Relaxed structures: Mo4SSeTe6

In Mo4SSeTe6, every Mo atom was replaced by Ti, Zr or Pt. Each began in the structure of Mo4SSeTe6, and the atoms and the lattice relaxed within its symmetry.

Zr4SSeTe6 (P3m1), held on the lattice of Mo4SSeTe6, relaxed in rev-vdW-DF2 (VASP):
{"group": "P3m1", "cell": {"a": 3.458, "c": 27.433}, "sites": [["S", "1a", 0, 0, 0.1909], ["Se", "1c", "2/3", "1/3", 0.808], ["Te", "1a", 0, 0, 0.0583], ["Te", "1a", 0, 0, 0.5524], ["Te", "1a", 0, 0, 0.7035], ["Te", "1c", "2/3", "1/3", 0.2929], ["Te", "1c", "2/3", "1/3", 0.4441], ["Te", "1c", "2/3", "1/3", 0.9476], ["Zr", "1a", 0, 0, 0.369], ["Zr", "1a", 0, 0, 0.87], ["Zr", "1c", "2/3", "1/3", 0.1357], ["Zr", "1c", "2/3", "1/3", 0.6275]]}
